Relaxed structures: Co2NiCu

One point defect at a time was put into Co2NiCu: Co vacancy (next to 9 Co and 3 Ni); Cu vacancy; Ni-on-Cu antisite. The perfect cell has 36 atoms. Its lattice was held, and the atoms relaxed.

Co2NiCu (P3m1), spin-polarized, relaxed in PBEsol:
{"group": "P3m1", "cell": {"a": 2.465, "c": 8.071}, "sites": [["Co", "1b", "1/3", "2/3", 0.3777], ["Co", "1c", "2/3", "1/3", 0.6161], ["Cu", "1b", "1/3", "2/3", 0.8748], ["Ni", "1c", "2/3", "1/3", 0.1315]]}

Co2NiCu (P3m1), spin-polarized, relaxed in r2SCAN:
{"group": "P3m1", "cell": {"a": 2.48, "c": 8.143}, "sites": [["Co", "1b", "1/3", "2/3", 0.6159], ["Co", "1c", "2/3", "1/3", 0.3776], ["Cu", "1c", "2/3", "1/3", 0.8751], ["Ni", "1b", "1/3", "2/3", 0.1314]]}

A neutral Co vacancy (next to 9 Co and 3 Ni) in Co2NiCu (P3m1), 36-atom cell, spin-polarized, relaxed in PBEsol:
{"group": "R3m", "cell": {"a": 7.394, "c": 24.213}, "sites": [["Co", "3a", 0, 0, 0.2372], ["Co", "3a", 0, 0, 0.9036], ["Co", "9b", 0.109, 0.2181, 0.6487], ["Co", "9b", 0.1111, 0.2221, 0.9832], ["Co", "9b", 0.1111, 0.2221, 0.3162], ["Co", "18c", 0.0001, 0.3327, 0.5702], ["Cu", "3a", 0, 0, 0.0696], ["Cu", "3a", 0, 0, 0.4032], ["Cu", "3a", 0, 0, 0.7359], ["Cu", "18c", 0.0002, 0.3334, 0.4026], ["Ni", "9b", 0.1094, 0.2187, 0.4897], ["Ni", "9b", 0.1098, 0.5549, 0.8218], ["Ni", "9b", 0.1111, 0.2222, 0.8216]]}

A neutral Co vacancy (next to 9 Co and 3 Ni) in Co2NiCu (P3m1), 36-atom cell, spin-polarized, relaxed in r2SCAN:
{"group": "R3m", "cell": {"a": 7.439, "c": 24.428}, "sites": [["Co", "3a", 0, 0, 0.2369], ["Co", "3a", 0, 0, 0.57], ["Co", "9b", 0.1099, 0.2199, 0.982], ["Co", "9b", 0.1108, 0.2217, 0.6495], ["Co", "9b", 0.111, 0.5555, 0.9834], ["Co", "18c", 0, 0.3319, 0.9035], ["Cu", "3a", 0, 0, 0.0692], ["Cu", "3a", 0, 0, 0.4031], ["Cu", "3a", 0, 0, 0.7366], ["Cu", "18c", 0.0004, 0.3334, 0.7362], ["Ni", "9b", 0.1092, 0.2184, 0.8229], ["Ni", "9b", 0.1096, 0.5548, 0.1549], ["Ni", "9b", 0.111, 0.2219, 0.1547]]}

A neutral Cu vacancy in Co2NiCu (P3m1), 36-atom cell, spin-polarized, relaxed in PBEsol:
{"group": "R3m", "cell": {"a": 7.394, "c": 24.213}, "sites": [["Co", "3a", 0, 0, 0.2369], ["Co", "3a", 0, 0, 0.5703], ["Co", "3a", 0, 0, 0.9036], ["Co", "9b", 0.1101, 0.2203, 0.6501], ["Co", "9b", 0.1104, 0.5552, 0.9834], ["Co", "9b", 0.1106, 0.5553, 0.6502], ["Co", "18c", 0.0002, 0.3334, 0.5704], ["Cu", "3a", 0, 0, 0.0694], ["Cu", "3a", 0, 0, 0.4028], ["Cu", "18c", 0.0053, 0.3385, 0.4027], ["Ni", "9b", 0.1099, 0.5549, 0.1547], ["Ni", "9b", 0.1104, 0.5552, 0.8213], ["Ni", "9b", 0.1105, 0.221, 0.8213]]}

A neutral Cu vacancy in Co2NiCu (P3m1), 36-atom cell, spin-polarized, relaxed in r2SCAN:
{"group": "R3m", "cell": {"a": 7.439, "c": 24.428}, "sites": [["Co", "3a", 0, 0, 0.237], ["Co", "3a", 0, 0, 0.5702], ["Co", "3a", 0, 0, 0.9038], ["Co", "9b", 0.1101, 0.2202, 0.9833], ["Co", "9b", 0.1103, 0.5551, 0.3166], ["Co", "9b", 0.1108, 0.5554, 0.9834], ["Co", "18c", 0.0002, 0.3334, 0.9037], ["Cu", "3a", 0, 0, 0.4029], ["Cu", "3a", 0, 0, 0.7362], ["Cu", "18c", 0.0046, 0.3378, 0.7361], ["Ni", "9b", 0.1098, 0.5549, 0.488], ["Ni", "9b", 0.1104, 0.5552, 0.1545], ["Ni", "9b", 0.1104, 0.2208, 0.1547]]}

A neutral Ni-on-Cu antisite in Co2NiCu (P3m1), 36-atom cell, spin-polarized, relaxed in PBEsol:
{"group": "R3m", "cell": {"a": 7.394, "c": 24.213}, "sites": [["Co", "3a", 0, 0, 0.2369], ["Co", "3a", 0, 0, 0.5707], ["Co", "3a", 0, 0, 0.9036], ["Co", "9b", 0.111, 0.222, 0.6505], ["Co", "9b", 0.111, 0.222, 0.3164], ["Co", "9b", 0.1111, 0.2222, 0.9831], ["Co", "18c", 0.0001, 0.3334, 0.9036], ["Cu", "3a", 0, 0, 0.0694], ["Cu", "3a", 0, 0, 0.4027], ["Cu", "18c", 0.0005, 0.3338, 0.4027], ["Ni", "3a", 0, 0, 0.7351], ["Ni", "9b", 0.1102, 0.2204, 0.8211], ["Ni", "9b", 0.111, 0.222, 0.4884], ["Ni", "9b", 0.1111, 0.2221, 0.1549]]}

A neutral Ni-on-Cu antisite in Co2NiCu (P3m1), 36-atom cell, spin-polarized, relaxed in r2SCAN:
{"group": "R3m", "cell": {"a": 7.439, "c": 24.428}, "sites": [["Co", "3a", 0, 0, 0.2368], ["Co", "3a", 0, 0, 0.5703], ["Co", "3a", 0, 0, 0.904], ["Co", "9b", 0.1108, 0.5554, 0.6506], ["Co", "9b", 0.111, 0.5555, 0.3165], ["Co", "9b", 0.111, 0.2221, 0.3163], ["Co", "18c", 0, 0.3334, 0.9037], ["Cu", "3a", 0, 0, 0.4029], ["Cu", "3a", 0, 0, 0.7362], ["Cu", "18c", 0.0004, 0.3337, 0.7362], ["Ni", "3a", 0, 0, 0.0683], ["Ni", "9b", 0.1106, 0.2211, 0.1541], ["Ni", "9b", 0.1108, 0.5554, 0.155], ["Ni", "9b", 0.111, 0.2221, 0.8217]]}
